Relaxed structures: AgAl5

In AgAl5, every Ag atom was replaced by Cu, Ru or Ir. Each began in the structure of AgAl5, and the atoms and the lattice relaxed within its symmetry.

AgAl5 (Pmmm), relaxed in LDA (GPAW):
{"group": "Pmmm", "cell": {"a": 2.809, "b": 3.967, "c": 8.551}, "sites": [["Ag", "1a", 0, 0, 0], ["Al", "1h", 0.5, 0.5, 0.5], ["Al", "2q", 0, 0, 0.3344], ["Al", "2t", 0.5, 0.5, 0.1672]]}

AgAl5 (Pmmm), relaxed in r2SCAN+SOC (our DFT code):
{"group": "Pmmm", "cell": {"a": 2.829, "b": 3.995, "c": 8.607}, "sites": [["Ag", "1a", 0, 0, 0], ["Al", "1h", 0.5, 0.5, 0.5], ["Al", "2q", 0, 0, 0.3356], ["Al", "2t", 0.5, 0.5, 0.1701]]}

AgAl5 (Pmmm), relaxed in mBEEF (VASP):
{"group": "Pmmm", "cell": {"a": 2.818, "b": 3.979, "c": 8.611}, "sites": [["Ag", "1a", 0, 0, 0], ["Al", "1h", 0.5, 0.5, 0.5], ["Al", "2q", 0, 0, 0.3349], ["Al", "2t", 0.5, 0.5, 0.1689]]}

AgAl5 (Pmmm), relaxed in HSE06 (our DFT code):
{"group": "Pmmm", "cell": {"a": 2.838, "b": 4.108, "c": 8.524}, "sites": [["Ag", "1a", 0, 0, 0], ["Al", "1h", 0.5, 0.5, 0.5], ["Al", "2q", 0, 0, 0.3351], ["Al", "2t", 0.5, 0.5, 0.1686]]}

CuAl5 (Pmmm), relaxed in LDA (GPAW):
{"group": "Pmmm", "cell": {"a": 2.758, "b": 3.881, "c": 8.322}, "sites": [["Al", "1h", 0.5, 0.5, 0.5], ["Al", "2q", 0, 0, 0.3261], ["Al", "2t", 0.5, 0.5, 0.1569], ["Cu", "1a", 0, 0, 0]]}

CuAl5 (Pmmm), relaxed in r2SCAN+SOC (our DFT code):
{"group": "Pmmm", "cell": {"a": 2.776, "b": 3.912, "c": 8.341}, "sites": [["Al", "1h", 0.5, 0.5, 0.5], ["Al", "2q", 0, 0, 0.3273], ["Al", "2t", 0.5, 0.5, 0.1585], ["Cu", "1a", 0, 0, 0]]}

CuAl5 (Pmmm), relaxed in mBEEF (VASP):
{"group": "Pmmm", "cell": {"a": 2.74, "b": 3.912, "c": 8.417}, "sites": [["Al", "1h", 0.5, 0.5, 0.5], ["Al", "2q", 0, 0, 0.3259], ["Al", "2t", 0.5, 0.5, 0.1572], ["Cu", "1a", 0, 0, 0]]}

CuAl5 (Pmmm), relaxed in HSE06 (our DFT code):
{"group": "Pmmm", "cell": {"a": 2.801, "b": 3.991, "c": 8.34}, "sites": [["Al", "1h", 0.5, 0.5, 0.5], ["Al", "2q", 0, 0, 0.3238], ["Al", "2t", 0.5, 0.5, 0.1574], ["Cu", "1a", 0, 0, 0]]}

RuAl5 (Pmmm), relaxed in LDA (GPAW):
{"group": "Pmmm", "cell": {"a": 2.976, "b": 3.674, "c": 8.012}, "sites": [["Al", "1h", 0.5, 0.5, 0.5], ["Al", "2q", 0, 0, 0.3256], ["Al", "2t", 0.5, 0.5, 0.1549], ["Ru", "1a", 0, 0, 0]]}

RuAl5 (Pmmm), relaxed in r2SCAN+SOC (our DFT code):
{"group": "Pmmm", "cell": {"a": 3.0, "b": 3.696, "c": 8.054}, "sites": [["Al", "1h", 0.5, 0.5, 0.5], ["Al", "2q", 0, 0, 0.3263], ["Al", "2t", 0.5, 0.5, 0.1558], ["Ru", "1a", 0, 0, 0]]}

RuAl5 (Pmmm), relaxed in mBEEF (VASP):
{"group": "Pmmm", "cell": {"a": 3.02, "b": 3.683, "c": 7.963}, "sites": [["Al", "1h", 0.5, 0.5, 0.5], ["Al", "2q", 0, 0, 0.3271], ["Al", "2t", 0.5, 0.5, 0.1568], ["Ru", "1a", 0, 0, 0]]}

RuAl5 (Pmmm), relaxed in HSE06 (our DFT code):
{"group": "Pmmm", "cell": {"a": 3.051, "b": 3.697, "c": 7.966}, "sites": [["Al", "1h", 0.5, 0.5, 0.5], ["Al", "2q", 0, 0, 0.3275], ["Al", "2t", 0.5, 0.5, 0.156], ["Ru", "1a", 0, 0, 0]]}

IrAl5 (Pmmm), relaxed in LDA (GPAW):
{"group": "Pmmm", "cell": {"a": 2.85, "b": 3.774, "c": 8.163}, "sites": [["Al", "1h", 0.5, 0.5, 0.5], ["Al", "2q", 0, 0, 0.3269], ["Al", "2t", 0.5, 0.5, 0.1558], ["Ir", "1a", 0, 0, 0]]}

IrAl5 (Pmmm), relaxed in r2SCAN+SOC (our DFT code):
{"group": "Pmmm", "cell": {"a": 2.869, "b": 3.798, "c": 8.2}, "sites": [["Al", "1h", 0.5, 0.5, 0.5], ["Al", "2q", 0, 0, 0.3276], ["Al", "2t", 0.5, 0.5, 0.1564], ["Ir", "1a", 0, 0, 0]]}

IrAl5 (Pmmm), relaxed in mBEEF (VASP):
{"group": "Pmmm", "cell": {"a": 2.852, "b": 3.779, "c": 8.178}, "sites": [["Al", "1h", 0.5, 0.5, 0.5], ["Al", "2q", 0, 0, 0.3275], ["Al", "2t", 0.5, 0.5, 0.1559], ["Ir", "1a", 0, 0, 0]]}

IrAl5 (Pmmm), relaxed in HSE06 (our DFT code):
{"group": "Pmmm", "cell": {"a": 2.847, "b": 3.792, "c": 8.357}, "sites": [["Al", "1h", 0.5, 0.5, 0.5], ["Al", "2q", 0, 0, 0.3227], ["Al", "2t", 0.5, 0.5, 0.1528], ["Ir", "1a", 0, 0, 0]]}

CuAl5 (Pmmm), held on the lattice of AgAl5, relaxed in r2SCAN (our DFT code):
{"group": "Pmmm", "cell": {"a": 2.829, "b": 3.997, "c": 8.611}, "sites": [["Al", "1h", 0.5, 0.5, 0.5], ["Al", "2q", 0, 0, 0.3264], ["Al", "2t", 0.5, 0.5, 0.1571], ["Cu", "1a", 0, 0, 0]]}

CuAl5 (Pmmm), held on the lattice of AgAl5, relaxed in LDA (GPAW):
{"group": "Pmmm", "cell": {"a": 2.81, "b": 3.966, "c": 8.548}, "sites": [["Al", "1h", 0.5, 0.5, 0.5], ["Al", "2q", 0, 0, 0.3246], ["Al", "2t", 0.5, 0.5, 0.1555], ["Cu", "1a", 0, 0, 0]]}

CuAl5 (Pmmm), held on the lattice of AgAl5, relaxed in r2SCAN+SOC (our DFT code):
{"group": "Pmmm", "cell": {"a": 2.829, "b": 3.995, "c": 8.608}, "sites": [["Al", "1h", 0.5, 0.5, 0.5], ["Al", "2q", 0, 0, 0.3265], ["Al", "2t", 0.5, 0.5, 0.1574], ["Cu", "1a", 0, 0, 0]]}

CuAl5 (Pmmm), held on the lattice of AgAl5, relaxed in mBEEF (VASP):
{"group": "Pmmm", "cell": {"a": 2.819, "b": 3.979, "c": 8.609}, "sites": [["Al", "1h", 0.5, 0.5, 0.5], ["Al", "2q", 0, 0, 0.3246], ["Al", "2t", 0.5, 0.5, 0.156], ["Cu", "1a", 0, 0, 0]]}

CuAl5 (Pmmm), held on the lattice of AgAl5, relaxed in HSE06 (our DFT code):
{"group": "Pmmm", "cell": {"a": 2.838, "b": 4.107, "c": 8.522}, "sites": [["Al", "1h", 0.5, 0.5, 0.5], ["Al", "2q", 0, 0, 0.3226], ["Al", "2t", 0.5, 0.5, 0.157], ["Cu", "1a", 0, 0, 0]]}
